Monoclinic Cs2NaInCl4 from first principles

This crystal was built from K2NaInI4 (P2/m) by replacing K by Cs, then replacing I by Cl.

r2SCAN: meta-GGA DFT (our DFT code), gave the structure
HSE06: hybrid DFT (our DFT code), at the r2SCAN geometry
PBEsol: plane-wave DFT (our DFT code), relaxed for itself
SevenNet-l3i5: machine-learned potential, relaxed for itself

Computing times, on virtual CPUs of a shared Intel Xeon server
Method | k-points | One run
r2SCAN (our DFT code) | 3×5×3 | 53 s on 1 CPU
PBEsol (our DFT code) | 3×5×3 | 38 s on 1 CPU
rSCAN (VASP) | 3×5×3 | not given
TASK (VASP) | 3×5×3 | not given
HSE06 (our DFT code) | 2×3×2 | 66 s on 1 CPU
r2SCANh (our DFT code) | 2×3×2 | 81 s on 1 CPU
SevenNet-l3i5 | n/a | under 1 s on 1 CPU
One run is the wall time to compute the 8-atom cell from scratch, at fixed geometry with those k-points, plus any analysis of its bands, orbitals and charges, which differs between methods.

The crystal is monoclinic, P2/m (No. 10), with a = 7.969 Å, b = 4.580 Å, c = 8.000 Å, β = 108.9°. Its sites are Na 1e (1/2, 1/2, 0); Cs 1a (0, 0, 0), 1f (0, 1/2, 1/2); In 1g (1/2, 0, 1/2); Cl 2m (0.707, 0, 0.222), 2n (0.290, 1/2, 0.241). Cs has 6 Cl at 3.36 to 3.57 Å; Na has 6 Cl at 2.93 to 3.04 Å; In has 6 Cl at 3.17 to 3.18 Å.

Property | r2SCAN | HSE06 | PBEsol | SevenNet-l3i5
Band gap (eV) | 3.17 | 3.71 | 2.76 | n/a
Formation energy (eV/atom) | −1.828 | n/a | −1.626 | −1.640
Volume per atom (Å³) | 34.53 | n/a | 33.26 | 36.01
Bulk modulus (GPa) | n/a | n/a | 18 | 16
Harmonic-mean electron mass (m_e) | 0.695 | n/a | 0.638 | n/a
Harmonic-mean hole mass (m_e) | 1.33 | n/a | 1.14 | n/a
Long-wavelength refractive index | 1.69 | n/a | 1.76 | n/a
Shear modulus (GPa) | n/a | n/a | 7 | 6
Debye temperature from elasticity (K) | n/a | n/a | 152 | 136

In r2SCAN the gap is indirect; the valence edge is mainly Cl p and In s. TASK in the program VASP disagrees on the harmonic-mean electron mass, giving 0.882 m_e.

At 0 K, r2SCAN finds a vibration that is very soft or unstable.